Relaxed structures: Ge2N2O

One point defect at a time was put into Ge2N2O: O vacancy; Li interstitial. The perfect cell has 30 atoms. Its lattice was held, and the atoms relaxed.

A neutral O vacancy in Ge2N2O (Cmc21), 30-atom cell, relaxed in PBEsol:
29
Lattice="-4.6716 2.8922 -5.1282 4.6716 2.8922 -5.1282 0 -5.7843 -5.1282" pbc="T T T"
O 0 1.434 -13.821
Ge -1.68 -0.871 -11.66
Ge 1.68 -0.871 -11.66
O 0 4.346 -11.215
O 0 -1.126 -11.145
N -2.693 -2.194 -10.881
N 2.693 -2.194 -10.881
N -2.229 0.715 -10.897
N 2.229 0.715 -10.897
Ge -1.669 0.894 -9.158
Ge 1.669 0.894 -9.158
Ge -3.023 -1.991 -9.086
Ge 3.023 -1.991 -9.086
O 0 1.443 -8.9
N -2.748 -3.65 -8.336
N 2.748 -3.65 -8.336
N -1.898 -0.738 -8.331
N 1.898 -0.738 -8.331
N -2.736 2.135 -8.32
N 2.736 2.135 -8.32
Ge -1.336 -0.891 -6.566
Ge 1.336 -0.891 -6.566
Ge -3.023 1.947 -6.522
Ge 3.023 1.947 -6.522
N -1.873 0.714 -5.763
N 1.873 0.714 -5.763
Ge -1.628 0.886 -3.959
Ge 1.628 0.886 -3.959
O 0 1.404 -3.481

A neutral Li interstitial in Ge2N2O (Cmc21), 30-atom cell, relaxed in PBEsol:
31
Lattice="-4.6716 2.8922 -5.1282 4.6716 2.8922 -5.1282 0 -5.7843 -5.1282" pbc="T T T"
O 0 1.546 -13.756
Ge -1.631 -0.907 -11.642
Ge 1.631 -0.907 -11.642
O 0 4.333 -11.171
O 0 -1.426 -11.044
N -2.758 -2.157 -10.889
N 2.758 -2.157 -10.889
N -1.906 0.754 -10.906
N 1.906 0.754 -10.906
Ge -3.084 -1.992 -9.088
Li 0 -2.03 -9.095
Ge 3.084 -1.992 -9.088
Ge -1.622 0.913 -9.098
Ge 1.622 0.913 -9.098
O 0 1.478 -8.642
N -1.787 -0.828 -8.391
N 1.787 -0.828 -8.391
N -2.808 -3.66 -8.327
N 2.808 -3.66 -8.327
N -2.813 2.125 -8.348
N 2.813 2.125 -8.348
Ge -1.625 -0.908 -6.534
Ge 1.625 -0.908 -6.534
Ge -3.06 1.981 -6.533
Ge 3.06 1.981 -6.533
O 0 -1.498 -6.136
N -1.917 0.742 -5.787
N 1.917 0.742 -5.787
Ge -1.636 0.907 -3.976
Ge 1.636 0.907 -3.976
O 0 1.651 -3.668
